Relaxed structures: SrMg2As2

A uniaxial stress strained SrMg2As2 along [0001]. Positive strain is tensile. Indices refer to the conventional cell of the ordered crystal (P-3m1). The atoms and the rest of the lattice relaxed, so that the only stress is the imposed one.

SrMg2As2 (P-3m1), +1.5% uniaxial strain along [0001], relaxed in PBEsol (VASP):
{"group": "P-3m1", "cell": {"a": 4.387, "c": 7.453}, "sites": [["As", "2d", "1/3", "2/3", 0.2604], ["Mg", "2d", "1/3", "2/3", 0.6281], ["Sr", "1a", 0, 0, 0]]}

SrMg2As2 (P-3m1), +3% uniaxial strain along [0001], relaxed in PBEsol (VASP):
{"group": "P-3m1", "cell": {"a": 4.375, "c": 7.563}, "sites": [["As", "2d", "1/3", "2/3", 0.2616], ["Mg", "2d", "1/3", "2/3", 0.6273], ["Sr", "1a", 0, 0, 0]]}

SrMg2As2 (P-3m1), +4.5% uniaxial strain along [0001], relaxed in PBEsol (VASP):
{"group": "P-3m1", "cell": {"a": 4.365, "c": 7.673}, "sites": [["As", "2d", "1/3", "2/3", 0.2627], ["Mg", "2d", "1/3", "2/3", 0.6268], ["Sr", "1a", 0, 0, 0]]}

SrMg2As2 (P-3m1), +4.5% uniaxial strain along [0001], other dimensions held, relaxed in PBEsol (VASP):
{"group": "P-3m1", "cell": {"a": 4.399, "c": 7.673}, "sites": [["As", "2d", "1/3", "2/3", 0.263], ["Mg", "2d", "1/3", "2/3", 0.6271], ["Sr", "1a", 0, 0, 0]]}
